Crystal record: Nd6NiGe2S14 (P3)

The starting structure is that of La6ZnSi2S14 (P3), with La replaced by Nd, Zn replaced by Ni, and Si replaced by Ge.

VASP relaxed the atoms and the lattice in PBE, with PBE PAW potentials (S, Ni_pv, Ge_d, Nd_3), a 520 eV cutoff, Gaussian smearing of 0.05 eV and 3×3×4 k-points along the computed cell's own vectors. The spins are collinear and spin–orbit coupling is left out, so no moment has an orbital part. An atom's moment is the part within a sphere round it, so the atoms' moments needn't add up to the cell's. In a test, such moments on V to Ni lay typically 0.2 to 0.4 μB from measured ordered moments.

Computing times, on virtual CPUs of a shared server
Method | k-points | Work | Runs | Total CPU time
PBE (VASP) | 3×3×4 | 1 cell of 23 atoms, relaxed | 2 | 75 min
A total includes any relaxation, mostly from another method's geometry, and further runs for band edges, spin states, other properties or references, whose cells and meshes can differ.

The 4f electrons of Nd are frozen in the core, as in Nd³⁺, so no computed moment includes theirs. By Hund's rules the free ion has 3.27 μB, from spin and orbit together, and a crystal's field can lower that. The PBE formation energy is against the pure elements, each relaxed by the same method. It includes the fitted corrections of Wang et al. (2021) that the Materials Project uses: −0.503 eV for each S. In a test on known compounds, such values lay typically 0.05 eV per atom from measured enthalpies, and over 0.18 in one case of ten. It doesn't show whether the crystal is stable against other compounds.

The crystal is trigonal (P3). Its 23-atom cell in JSON:
{"lattice_angstrom": [[10.1698, 0.0, 0.0], [-5.0849, 8.8073, 0.0], [0.0, 0.0, 5.8055]], "species": ["S", "S", "S", "S", "S", "S", "S", "S", "S", "S", "S", "S", "S", "S", "Ni", "Ge", "Ge", "Nd", "Nd", "Nd", "Nd", "Nd", "Nd"], "fractional": [[0.6667, 0.3333, 0.4543], [0.0, 0.0, 0.9585], [0.0932, 0.5788, 0.7165], [0.4212, 0.5144, 0.7165], [0.4856, 0.9068, 0.7165], [0.5748, 0.7518, 0.2521], [0.2482, 0.823, 0.2521], [0.177, 0.4252, 0.2521], [0.8158, 0.2522, 0.9867], [0.7478, 0.5636, 0.9867], [0.4364, 0.1842, 0.9867], [0.8532, 0.0837, 0.4908], [0.9163, 0.7695, 0.4908], [0.2305, 0.1468, 0.4908], [0.3333, 0.6667, 0.481], [0.6667, 0.3333, 0.8321], [0.0, 0.0, 0.3365], [0.9783, 0.5402, 0.2538], [0.4598, 0.4381, 0.2538], [0.5619, 0.0217, 0.2538], [0.6875, 0.7941, 0.7513], [0.2059, 0.8934, 0.7513], [0.1066, 0.3125, 0.7513]]}

Spin moments in μB, without the 4f electrons of Nd, in the same order of atoms:
PBE: 0.00 0.00 0.06 0.06 0.06 0.06 0.06 0.06 0.01 0.01 0.01 0.00 0.00 0.00 1.25 0.00 0.00 0.00 0.00 0.00 0.00 0.00 0.00

Net spin moment of the 23-atom cell, without the 4f electrons of Nd: PBE gives 2.00 μB
Formation energy: PBE gives −1.780 eV/atom
Volume: PBE gives 22.61 Å³ per atom

In PBE the state given has parallel spins, and a gap at the computed k-points. Its spins started with sizes of 3 μB on Ni. The crystal was relaxed from a start with parallel spins. No other order was tried, so the true one is left open. The relaxation kept the symmetry of the atoms and their starting spins. Any distortions of under 0.02 Å were then averaged out.